Relaxed structures: InGaAlN3

Biaxial strain was applied to InGaAlN3 in the (11-20) plane. Positive strain is tensile. The atoms and the rest of the lattice relaxed, so that the only stress is the imposed one.

InGaAlN3 (P3m1), relaxed in PBE (VASP):
{"group": "P3m1", "cell": {"a": 3.076, "c": 7.608}, "sites": [["Al", "1b", "1/3", "2/3", 0.8418], ["Ga", "1c", "2/3", "1/3", 0.1559], ["In", "1a", 0, 0, 0.5032], ["N", "1a", 0, 0, 0.9911], ["N", "1b", "1/3", "2/3", 0.312], ["N", "1c", "2/3", "1/3", 0.696]]}

InGaAlN3 (P3m1), relaxed in SCAN (VASP):
{"group": "P3m1", "cell": {"a": 3.04, "c": 7.517}, "sites": [["Al", "1b", "1/3", "2/3", 0.8418], ["Ga", "1c", "2/3", "1/3", 0.1552], ["In", "1a", 0, 0, 0.5025], ["N", "1a", 0, 0, 0.9924], ["N", "1b", "1/3", "2/3", 0.3121], ["N", "1c", "2/3", "1/3", 0.696]]}

InGaAlN3 (P3m1), -1.5% biaxial strain in the (11-20) plane, relaxed in PBE (VASP):
{"group": "Cm", "cell": {"a": 5.248, "b": 3.102, "c": 7.494, "beta": 90.0}, "sites": [["Al", "2a", 0.3314, 0, 0.8419], ["Ga", "2a", 0.1696, 0.5, 0.1558], ["In", "2a", 0.4996, 0.5, 0.5032], ["N", "2a", 0.1626, 0.5, 0.696], ["N", "2a", 0.3372, 0, 0.312], ["N", "2a", 0.4997, 0.5, 0.9911]]}

InGaAlN3 (P3m1), -0.75% biaxial strain in the (11-20) plane, relaxed in PBE (VASP):
{"group": "Cm", "cell": {"a": 5.288, "b": 3.089, "c": 7.551, "beta": 90.0}, "sites": [["Al", "2a", 0.3323, 0, 0.8418], ["Ga", "2a", 0.1682, 0.5, 0.1558], ["In", "2a", 0.4998, 0.5, 0.5032], ["N", "2a", 0.1645, 0.5, 0.696], ["N", "2a", 0.3354, 0, 0.312], ["N", "2a", 0.4998, 0.5, 0.9911]]}

InGaAlN3 (P3m1), +0.75% biaxial strain in the (11-20) plane, relaxed in PBE (VASP):
{"group": "Cm", "cell": {"a": 5.368, "b": 3.064, "c": 7.665, "beta": 90.0}, "sites": [["Al", "2a", 0.1657, 0.5, 0.1582], ["Ga", "2a", 0.3351, 0, 0.844], ["In", "2a", 0.4998, 0.5, 0.4967], ["N", "2a", 0.169, 0.5, 0.688], ["N", "2a", 0.3308, 0, 0.304], ["N", "2a", 0.4995, 0.5, 0.009]]}

InGaAlN3 (P3m1), +1.5% biaxial strain in the (11-20) plane, relaxed in PBE (VASP):
{"group": "Cm", "cell": {"a": 5.408, "b": 3.053, "c": 7.723, "beta": 90.0}, "sites": [["Al", "2a", 0.165, 0.5, 0.1581], ["Ga", "2a", 0.3377, 0, 0.8438], ["In", "2a", 0.4997, 0.5, 0.4966], ["N", "2a", 0.1721, 0.5, 0.6881], ["N", "2a", 0.3278, 0, 0.3041], ["N", "2a", 0.4978, 0.5, 0.0092]]}

InGaAlN3 (P3m1), +1.5% biaxial strain in the (11-20) plane, relaxed in SCAN (VASP):
{"group": "Cm", "cell": {"a": 5.344, "b": 3.017, "c": 7.63, "beta": 90.0}, "sites": [["Al", "2a", 0.1634, 0.5, 0.1577], ["Ga", "2a", 0.3422, 0, 0.8436], ["In", "2a", 0.0004, 0, 0.4967], ["N", "2a", 0.1725, 0.5, 0.6884], ["N", "2a", 0.3273, 0, 0.3048], ["N", "2a", 0.4941, 0.5, 0.0088]]}

InGaAlN3 (P3m1), +1.5% biaxial strain in the (11-20) plane, other dimensions held, relaxed in PBE (VASP):
{"group": "Cm", "cell": {"a": 5.408, "b": 3.076, "c": 7.723, "beta": 90.0}, "sites": [["Al", "2a", 0.1655, 0.5, 0.1582], ["Ga", "2a", 0.3362, 0, 0.8438], ["In", "2a", 0.4999, 0.5, 0.4966], ["N", "2a", 0.1704, 0.5, 0.688], ["N", "2a", 0.3295, 0, 0.3041], ["N", "2a", 0.4985, 0.5, 0.0092]]}
